Relaxed structures: VW2

In VW2, one V atom in 9 was replaced by Ti, Mn or Sn. All runs used one cell of 27 atoms, in which the atoms and the lattice relaxed.

VW2 (I4/mmm), relaxed in BEEF-vdW (VASP):
{"group": "I4/mmm", "cell": {"a": 3.123, "c": 9.341}, "sites": [["V", "2a", 0, 0, 0], ["W", "4e", 0, 0, 0.3357]]}

VW2 (I4/mmm), relaxed in r2SCAN+rVV10 (our DFT code):
{"group": "I4/mmm", "cell": {"a": 3.097, "c": 9.26}, "sites": [["V", "2a", 0, 0, 0], ["W", "4e", 0, 0, 0.3354]]}

VW2 (I4/mmm), relaxed in HSE06 (our DFT code):
{"group": "I4/mmm", "cell": {"a": 3.096, "c": 9.255}, "sites": [["V", "2a", 0, 0, 0], ["W", "4e", 0, 0, 0.336]]}

Ti substituting for V in VW2 (I4/mmm), 1 in 9, relaxed in r2SCAN (our DFT code):
{"group": "I4/mmm", "cell": {"a": 9.336, "c": 9.299}, "sites": [["Ti", "2a", 0, 0, 0], ["V", "8h", 0.1665, 0.1665, 0.5], ["V", "8i", 0, 0.3336, 0], ["W", "4e", 0, 0, 0.3354], ["W", "16m", 0.1682, 0.1682, 0.1663], ["W", "16n", 0, 0.3336, 0.3357]]}

Ti substituting for V in VW2 (I4/mmm), 1 in 9, relaxed in PBEsol (our DFT code):
{"group": "I4/mmm", "cell": {"a": 9.285, "c": 9.254}, "sites": [["Ti", "2a", 0, 0, 0], ["V", "8h", 0.1665, 0.1665, 0.5], ["V", "8i", 0, 0.3336, 0], ["W", "4e", 0, 0, 0.3357], ["W", "16m", 0.168, 0.168, 0.1658], ["W", "16n", 0, 0.3336, 0.3359]]}

Ti substituting for V in VW2 (I4/mmm), 1 in 9, relaxed in BEEF-vdW (VASP):
{"group": "I4/mmm", "cell": {"a": 9.39, "c": 9.358}, "sites": [["Ti", "2a", 0, 0, 0], ["V", "8h", 0.1665, 0.1665, 0.5], ["V", "8i", 0, 0.3335, 0], ["W", "4e", 0, 0, 0.3357], ["W", "16m", 0.1681, 0.1681, 0.1658], ["W", "16n", 0, 0.3336, 0.336]]}

Ti substituting for V in VW2 (I4/mmm), 1 in 9, relaxed in r2SCAN+rVV10 (our DFT code):
{"group": "I4/mmm", "cell": {"a": 9.311, "c": 9.278}, "sites": [["Ti", "2a", 0, 0, 0], ["V", "8h", 0.1665, 0.1665, 0.5], ["V", "8i", 0, 0.3336, 0], ["W", "4e", 0, 0, 0.3355], ["W", "16m", 0.1682, 0.1682, 0.1662], ["W", "16n", 0, 0.3336, 0.3357]]}

Ti substituting for V in VW2 (I4/mmm), 1 in 9, relaxed in HSE06 (our DFT code):
{"group": "I4/mmm", "cell": {"a": 9.308, "c": 9.273}, "sites": [["Ti", "2a", 0, 0, 0], ["V", "8h", 0.1664, 0.1664, 0.5], ["V", "8i", 0, 0.3335, 0], ["W", "4e", 0, 0, 0.3359], ["W", "16m", 0.1685, 0.1685, 0.1659], ["W", "16n", 0, 0.3337, 0.3364]]}

Mn substituting for V in VW2 (I4/mmm), 1 in 9, relaxed in r2SCAN (our DFT code):
{"group": "I4/mmm", "cell": {"a": 9.302, "c": 9.27}, "sites": [["Mn", "2a", 0, 0, 0], ["V", "8h", 0.1668, 0.1668, 0.5], ["V", "8i", 0, 0.3334, 0], ["W", "4e", 0, 0, 0.335], ["W", "16m", 0.1654, 0.1654, 0.1633], ["W", "16n", 0, 0.333, 0.3349]]}

Mn substituting for V in VW2 (I4/mmm), 1 in 9, relaxed in PBEsol (our DFT code):
{"group": "I4/mmm", "cell": {"a": 9.254, "c": 9.225}, "sites": [["Mn", "2a", 0, 0, 0], ["V", "8h", 0.1669, 0.1669, 0.5], ["V", "8i", 0, 0.3334, 0], ["W", "4e", 0, 0, 0.3354], ["W", "16m", 0.1655, 0.1655, 0.1632], ["W", "16n", 0, 0.333, 0.3352]]}

Mn substituting for V in VW2 (I4/mmm), 1 in 9, relaxed in BEEF-vdW (VASP):
{"group": "I4/mmm", "cell": {"a": 9.356, "c": 9.331}, "sites": [["Mn", "2a", 0, 0, 0], ["V", "8h", 0.1668, 0.1668, 0.5], ["V", "8i", 0, 0.3335, 0], ["W", "4e", 0, 0, 0.3355], ["W", "16m", 0.1655, 0.1655, 0.1631], ["W", "16n", 0, 0.333, 0.3353]]}

Mn substituting for V in VW2 (I4/mmm), 1 in 9, relaxed in r2SCAN+rVV10 (our DFT code):
{"group": "I4/mmm", "cell": {"a": 9.279, "c": 9.249}, "sites": [["Mn", "2a", 0, 0, 0], ["V", "8h", 0.1668, 0.1668, 0.5], ["V", "8i", 0, 0.3334, 0], ["W", "4e", 0, 0, 0.3351], ["W", "16m", 0.1654, 0.1654, 0.1632], ["W", "16n", 0, 0.333, 0.335]]}

Mn substituting for V in VW2 (I4/mmm), 1 in 9, relaxed in HSE06 (our DFT code):
{"group": "I4/mmm", "cell": {"a": 9.273, "c": 9.25}, "sites": [["Mn", "2a", 0, 0, 0], ["V", "8h", 0.1668, 0.1668, 0.5], ["V", "8i", 0, 0.3336, 0], ["W", "4e", 0, 0, 0.3357], ["W", "16m", 0.1651, 0.1651, 0.1623], ["W", "16n", 0, 0.333, 0.3355]]}

Sn substituting for V in VW2 (I4/mmm), 1 in 9, relaxed in r2SCAN (our DFT code):
{"group": "I4/mmm", "cell": {"a": 9.383, "c": 9.345}, "sites": [["Sn", "2a", 0, 0, 0], ["V", "8h", 0.1659, 0.1659, 0.5], ["V", "8i", 0, 0.3339, 0], ["W", "4e", 0, 0, 0.3349], ["W", "16m", 0.1709, 0.1709, 0.1696], ["W", "16n", 0, 0.3342, 0.3359]]}

Sn substituting for V in VW2 (I4/mmm), 1 in 9, relaxed in PBEsol (our DFT code):
{"group": "I4/mmm", "cell": {"a": 9.334, "c": 9.294}, "sites": [["Sn", "2a", 0, 0, 0], ["V", "8h", 0.1659, 0.1659, 0.5], ["V", "8i", 0, 0.3344, 0], ["W", "4e", 0, 0, 0.3355], ["W", "16m", 0.171, 0.171, 0.1693], ["W", "16n", 0, 0.3342, 0.3361]]}

Sn substituting for V in VW2 (I4/mmm), 1 in 9, relaxed in BEEF-vdW (VASP):
{"group": "I4/mmm", "cell": {"a": 9.439, "c": 9.402}, "sites": [["Sn", "2a", 0, 0, 0], ["V", "8h", 0.1658, 0.1658, 0.5], ["V", "8i", 0, 0.3341, 0], ["W", "4e", 0, 0, 0.3354], ["W", "16m", 0.1711, 0.1711, 0.1693], ["W", "16n", 0, 0.3342, 0.3363]]}

Sn substituting for V in VW2 (I4/mmm), 1 in 9, relaxed in r2SCAN+rVV10 (our DFT code):
{"group": "I4/mmm", "cell": {"a": 9.359, "c": 9.322}, "sites": [["Sn", "2a", 0, 0, 0], ["V", "8h", 0.1659, 0.1659, 0.5], ["V", "8i", 0, 0.3338, 0], ["W", "4e", 0, 0, 0.3349], ["W", "16m", 0.1709, 0.1709, 0.1694], ["W", "16n", 0, 0.3342, 0.336]]}

Sn substituting for V in VW2 (I4/mmm), 1 in 9, relaxed in HSE06 (our DFT code):
{"group": "I4/mmm", "cell": {"a": 9.356, "c": 9.323}, "sites": [["Sn", "2a", 0, 0, 0], ["V", "8h", 0.1658, 0.1658, 0.5], ["V", "8i", 0, 0.3334, 0], ["W", "4e", 0, 0, 0.3346], ["W", "16m", 0.1713, 0.1713, 0.1691], ["W", "16n", 0, 0.3343, 0.3368]]}
